Ta5W4Cu (P4/mmm)

The starting structure is a calculated one from the Alexandria database (agm006115571).

How was it computed?
The geometry is from r2SCAN (our DFT code, 500 eV cutoff) under symmetry constraints. Single-point runs followed with the hybrid HSE06 (our DFT code). Values from PBEsol (our DFT code) and the machine-learned potential PET-OMAD-S follow a separate relaxation.

Computing times, on virtual CPUs of a shared AMD EPYC server
Method | k-points | One run
r2SCAN (our DFT code) | 10×10×2 | 74 s on 1 CPU
r2SCAN (VASP) | 10×10×2 | not given
PBEsol (our DFT code) | 10×10×2 | 55 s on 1 CPU
r2SCAN+SOC (our DFT code) | 10×10×2 | 75 s on 2 CPUs
HSE06 (our DFT code) | 10×10×2 | 49 s on 6 CPUs
PET-OMAD-S | n/a | under 1 s on 1 CPU
One run is the wall time to compute the 10-atom cell from scratch, at fixed geometry with those k-points, plus any analysis of its bands, orbitals and charges, which differs between methods.

HSE06 tends to make a metal's bands too wide and its moments too large, so a GGA is often nearer to measurement. The density of states is a broadened average over interpolated bands, and can be 20% or more from the value at the Fermi level itself.

Where are the atoms?
data_Ta5W4Cu
_symmetry_space_group_name_H-M 'P4/mmm'
_symmetry_Int_Tables_number 123
_cell_length_a 3.234
_cell_length_b 3.234
_cell_length_c 15.74
_cell_angle_alpha 90
_cell_angle_beta 90
_cell_angle_gamma 90
loop_
_atom_site_label
_atom_site_fract_x
_atom_site_fract_y
_atom_site_fract_z
Cu1 0.5 0.5 0.5
Ta1 0 0 0
Ta2 0 0 0.2051
Ta3 0 0 0.4052
W1 0.5 0.5 0.1019
W2 0.5 0.5 0.3078

What is known of its stability?
At 0 K, PBEsol finds no imaginary vibration at the zone centre.

What does the calculation predict?
Property | Method and value
Formation energy (eV/atom) | r2SCAN gives −0.034, PBEsol gives −0.035, PET-OMAD-S gives −0.033
Volume per atom (Å³) | r2SCAN gives 16.47, PBEsol gives 16.18, PET-OMAD-S gives 16.21
Bulk modulus (GPa) | PBEsol gives 244, PET-OMAD-S gives 218
Density of states at E_F (states/eV per atom) | r2SCAN gives 0.80, HSE06 gives 0.69, PBEsol gives 0.80
Shear modulus (GPa) | PBEsol gives 73, PET-OMAD-S gives 65
Debye temperature from elasticity (K) | PBEsol gives 270, PET-OMAD-S gives 255
Highest phonon at Γ (cm⁻¹) | PBEsol gives 197, PET-OMAD-S gives 192

It has no band gap in r2SCAN, and the states at the Fermi level are mainly Ta d and W d. It has none in HSE06 either.